Relaxed structures from a DFT study of P on O's site in HfO2 (P42/nmc)

They can include metastable forms and reference structures, such as a clean host or a free molecule. Learned potentials proposed many of the starting structures, and made any amorphous part.

A periodic cell (Hf20O39P, charge +5), relaxed in r2SCAN:
60
Lattice="3.5764 7.1528 -5.2019 3.5764 7.1528 5.2019 7.1528 -3.5764 -5.2019" pbc="T T T"
O 9.782 3.016 -8.188
O 7.9 4.596 -7.532
Hf 9.839 4.461 -6.515
Hf 6.203 4.65 -6.396
O 10.104 6.319 -5.684
O 13.813 9.959 -5.729
O 9.783 2.658 -5.595
O 6.258 2.749 -5.411
O 6.08 6.503 -5.316
O 8.013 4.623 -4.985
O 8.218 8.134 -4.952
O 7.978 0.927 -4.915
O 4.468 4.446 -4.925
O 11.794 8.14 -4.915
P 6.495 -2.272 -4.471
Hf 4.469 2.626 -3.964
Hf 7.892 2.802 -3.995
Hf 11.668 6.191 -3.98
Hf 4.431 6.24 -3.867
Hf 7.945 6.377 -3.856
Hf 8.128 9.84 -3.799
Hf 11.524 9.775 -3.743
Hf 8.343 -0.653 -3.646
O 6.271 -1.222 -3.246
O 9.766 2.728 -3.09
O 9.807 6.172 -3.052
O 6.206 6.265 -2.751
O 2.811 2.657 -2.738
O 6.145 2.693 -2.746
O 9.802 9.728 -2.693
O 6.455 9.914 -2.647
O 7.886 4.449 -2.424
O 4.296 4.68 -2.374
O 4.584 8.187 -2.36
O 8.094 11.709 -2.385
O 4.603 0.673 -2.32
O 8.071 0.873 -2.3
O 8.055 7.941 -2.309
O 11.646 8.06 -2.35
Hf 9.799 4.354 -1.862
Hf 2.779 0.949 -1.425
Hf 6.064 4.497 -1.437
Hf 9.85 8.107 -1.262
Hf 2.592 4.336 -1.187
Hf 6.257 7.963 -1.244
Hf 6.358 11.604 -1.184
Hf 6.352 1.077 -1.131
O 10.268 5.963 -0.446
O 2.476 2.518 -0.069
O 6.46 2.894 -0.096
O 6.336 6.102 -0.119
O 6.31 9.761 -0.146
O 4.349 4.349 0.188
O 4.513 7.947 0.209
O 8.223 7.942 0.266
O 8.556 4.511 0.378
Hf 4.422 6.147 1.208
Hf 7.785 6.308 1.457
O 6.109 6.374 2.473
O 4.541 8.178 2.779
